Relaxed structures: AgLiTa2O6

In AgLiTa2O6, one Li atom in 4 was replaced by Mg or Pb. All runs used one cell of 40 atoms, in which the atoms and the lattice relaxed.

Mg substituting for Li in AgLiTa2O6 (R3), 1 in 4, relaxed in PBE (VASP):
{"group": "R3", "cell": {"a": 10.819, "c": 14.037}, "sites": [["Ag", "3a", 0, 0, 0.2479], ["Ag", "9b", 0.0015, 0.5007, 0.2458], ["Li", "9b", 0.1683, 0.339, 0.1172], ["Mg", "3a", 0, 0, 0.7859], ["O", "9b", 0.0003, 0.3004, 0.7397], ["O", "9b", 0.0029, 0.2176, 0.2369], ["O", "9b", 0.0034, 0.716, 0.2366], ["O", "9b", 0.0334, 0.8645, 0.4059], ["O", "9b", 0.044, 0.1594, 0.9005], ["O", "9b", 0.1457, 0.6679, 0.4072], ["O", "9b", 0.1668, 0.1354, 0.0732], ["O", "9b", 0.1705, 0.0509, 0.5682], ["Ta", "3a", 0, 0, 0.4895], ["Ta", "3a", 0, 0, 0.9979], ["Ta", "9b", 0.1664, 0.3342, 0.3289], ["Ta", "9b", 0.1679, 0.336, 0.8245]]}

Pb substituting for Li in AgLiTa2O6 (R3), 1 in 4, relaxed in PBE (VASP):
{"group": "R3", "cell": {"a": 11.119, "c": 13.945}, "sites": [["Ag", "3a", 0, 0, 0.2413], ["Ag", "9b", 0.1667, 0.3371, 0.5797], ["Li", "9b", 0.1425, 0.7844, 0.1219], ["O", "9b", 0.0006, 0.2184, 0.2414], ["O", "9b", 0.0032, 0.7732, 0.7375], ["O", "9b", 0.0066, 0.726, 0.2333], ["O", "9b", 0.0405, 0.8765, 0.4085], ["O", "9b", 0.057, 0.1651, 0.9021], ["O", "9b", 0.0571, 0.3856, 0.4094], ["O", "9b", 0.1662, 0.1113, 0.0721], ["O", "9b", 0.1698, 0.0556, 0.5729], ["Pb", "3a", 0, 0, 0.7491], ["Ta", "3a", 0, 0, 0.4935], ["Ta", "3a", 0, 0, 0.9936], ["Ta", "9b", 0.0068, 0.5038, 0.995], ["Ta", "9b", 0.1669, 0.3393, 0.8252]]}
